Relaxed structures: SnSb3

In SnSb3, one Sb atom in 24 (next to 2 Sb and 4 Sn) was replaced by Si, As or Bi. All runs used one cell of 32 atoms, in which the atoms and the lattice relaxed.

SnSb3 (Pmm2), relaxed in PBEsol:
{"group": "Pmm2", "cell": {"a": 4.308, "b": 6.133, "c": 4.309}, "sites": [["Sb", "1a", 0, 0, 0.9388], ["Sb", "1c", 0.5, 0, 0.4566], ["Sb", "1d", 0.5, 0.5, 0.4447], ["Sn", "1b", 0, 0.5, 0.9515]]}

Si substituting for Sb (next to 2 Sb and 4 Sn) in SnSb3 (Pmm2), 1 in 24, relaxed in r2SCAN (doubtful: the cells may differ in a second way, such as a distortion that only some of them made, so their differences needn't come from the stated change):
{"group": "Fmm2", "cell": {"a": 12.079, "b": 17.181, "c": 18.5}, "sites": [["Sb", "4a", 0, 0, 0.2284], ["Sb", "4a", 0, 0, 0.4795], ["Sb", "4a", 0, 0, 0.7301], ["Sb", "8b", 0.25, 0.25, 0.2456], ["Sb", "8b", 0.25, 0.25, 0.495], ["Sb", "8c", 0, 0.2469, 0.226], ["Sb", "8c", 0, 0.2499, 0.4792], ["Sb", "8d", 0.238, 0, 0.9952], ["Sb", "8d", 0.2497, 0, 0.7448], ["Sb", "16e", 0.247, 0.1246, 0.85], ["Sb", "16e", 0.2496, 0.1247, 0.0996], ["Si", "4a", 0, 0, 0.9841], ["Sn", "8c", 0, 0.1141, 0.8845], ["Sn", "8c", 0, 0.122, 0.118], ["Sn", "8c", 0, 0.1246, 0.6217], ["Sn", "8c", 0, 0.1249, 0.3714]]}

Si substituting for Sb (next to 2 Sb and 4 Sn) in SnSb3 (Pmm2), 1 in 24, relaxed in PBEsol (doubtful: it relaxed to a cell whose proportions differ from the given one's by over 8%):
{"group": "Fmm2", "cell": {"a": 12.199, "b": 17.15, "c": 17.193}, "sites": [["Sb", "4a", 0, 0, 0.2359], ["Sb", "4a", 0, 0, 0.4863], ["Sb", "4a", 0, 0, 0.7362], ["Sb", "8b", 0.25, 0.25, 0.2393], ["Sb", "8b", 0.25, 0.25, 0.4896], ["Sb", "8c", 0, 0.2495, 0.2359], ["Sb", "8c", 0, 0.2499, 0.9856], ["Sb", "8d", 0.2365, 0, 0.9894], ["Sb", "8d", 0.25, 0, 0.7396], ["Sb", "16e", 0.2497, 0.1251, 0.8585], ["Sb", "16e", 0.2498, 0.1246, 0.1083], ["Si", "4a", 0, 0, 0.9877], ["Sn", "8c", 0, 0.1168, 0.8712], ["Sn", "8c", 0, 0.12, 0.108], ["Sn", "8c", 0, 0.125, 0.3631], ["Sn", "8c", 0, 0.1252, 0.6132]]}

As substituting for Sb (next to 2 Sb and 4 Sn) in SnSb3 (Pmm2), 1 in 24, relaxed in r2SCAN (doubtful: the cells may differ in a second way, such as a distortion that only some of them made, so their differences needn't come from the stated change):
{"group": "Fmm2", "cell": {"a": 12.158, "b": 17.158, "c": 18.4}, "sites": [["As", "4a", 0, 0, 0.9768], ["Sb", "4a", 0, 0, 0.2299], ["Sb", "4a", 0, 0, 0.4809], ["Sb", "4a", 0, 0, 0.7305], ["Sb", "8b", 0.25, 0.25, 0.2457], ["Sb", "8b", 0.25, 0.25, 0.495], ["Sb", "8c", 0, 0.2483, 0.9804], ["Sb", "8c", 0, 0.2497, 0.2302], ["Sb", "8d", 0.2426, 0, 0.9934], ["Sb", "8d", 0.2499, 0, 0.2448], ["Sb", "16e", 0.2487, 0.1243, 0.0997], ["Sb", "16e", 0.25, 0.1246, 0.3508], ["Sn", "8c", 0, 0.117, 0.8765], ["Sn", "8c", 0, 0.1249, 0.3723], ["Sn", "8c", 0, 0.1253, 0.6211], ["Sn", "8c", 0, 0.1266, 0.1221]]}

As substituting for Sb (next to 2 Sb and 4 Sn) in SnSb3 (Pmm2), 1 in 24, relaxed in PBEsol:
{"group": "Fmm2", "cell": {"a": 12.221, "b": 17.16, "c": 17.213}, "sites": [["As", "4a", 0, 0, 0.986], ["Sb", "4a", 0, 0, 0.2354], ["Sb", "4a", 0, 0, 0.4869], ["Sb", "4a", 0, 0, 0.7361], ["Sb", "8b", 0.25, 0.25, 0.2393], ["Sb", "8b", 0.25, 0.25, 0.4888], ["Sb", "8c", 0, 0.2496, 0.9857], ["Sb", "8c", 0, 0.2497, 0.2367], ["Sb", "8d", 0.2424, 0, 0.989], ["Sb", "8d", 0.2499, 0, 0.2388], ["Sb", "16e", 0.2497, 0.1246, 0.1078], ["Sb", "16e", 0.2498, 0.125, 0.8582], ["Sn", "8c", 0, 0.1182, 0.8695], ["Sn", "8c", 0, 0.1245, 0.3635], ["Sn", "8c", 0, 0.1246, 0.1123], ["Sn", "8c", 0, 0.1257, 0.6136]]}

Bi substituting for Sb (next to 2 Sb and 4 Sn) in SnSb3 (Pmm2), 1 in 24, relaxed in r2SCAN (doubtful: the cells may differ in a second way, such as a distortion that only some of them made, so their differences needn't come from the stated change):
{"group": "Fmm2", "cell": {"a": 12.247, "b": 17.23, "c": 18.456}, "sites": [["Bi", "4a", 0, 0, 0.9805], ["Sb", "4a", 0, 0, 0.2305], ["Sb", "4a", 0, 0, 0.4796], ["Sb", "4a", 0, 0, 0.7294], ["Sb", "8b", 0.25, 0.25, 0.2457], ["Sb", "8b", 0.25, 0.25, 0.4957], ["Sb", "8c", 0, 0.2489, 0.7305], ["Sb", "8c", 0, 0.2497, 0.4796], ["Sb", "8d", 0.2461, 0, 0.4969], ["Sb", "8d", 0.2499, 0, 0.746], ["Sb", "16e", 0.2493, 0.1253, 0.6012], ["Sb", "16e", 0.2498, 0.1253, 0.3507], ["Sn", "8c", 0, 0.1248, 0.6213], ["Sn", "8c", 0, 0.1251, 0.3711], ["Sn", "8c", 0, 0.1254, 0.1226], ["Sn", "8c", 0, 0.1284, 0.8686]]}

Bi substituting for Sb (next to 2 Sb and 4 Sn) in SnSb3 (Pmm2), 1 in 24, relaxed in PBEsol:
{"group": "Fmm2", "cell": {"a": 12.291, "b": 17.26, "c": 17.276}, "sites": [["Bi", "4a", 0, 0, 0.9863], ["Sb", "4a", 0, 0, 0.2367], ["Sb", "4a", 0, 0, 0.4861], ["Sb", "4a", 0, 0, 0.7361], ["Sb", "8b", 0.25, 0.25, 0.2395], ["Sb", "8b", 0.25, 0.25, 0.4896], ["Sb", "8c", 0, 0.2498, 0.4864], ["Sb", "8c", 0, 0.2499, 0.7362], ["Sb", "8d", 0.2463, 0, 0.4897], ["Sb", "8d", 0.2499, 0, 0.7396], ["Sb", "16e", 0.2498, 0.1252, 0.6089], ["Sb", "16e", 0.2498, 0.1251, 0.3586], ["Sn", "8c", 0, 0.1249, 0.6133], ["Sn", "8c", 0, 0.1251, 0.3634], ["Sn", "8c", 0, 0.1264, 0.115], ["Sn", "8c", 0, 0.1273, 0.8612]]}
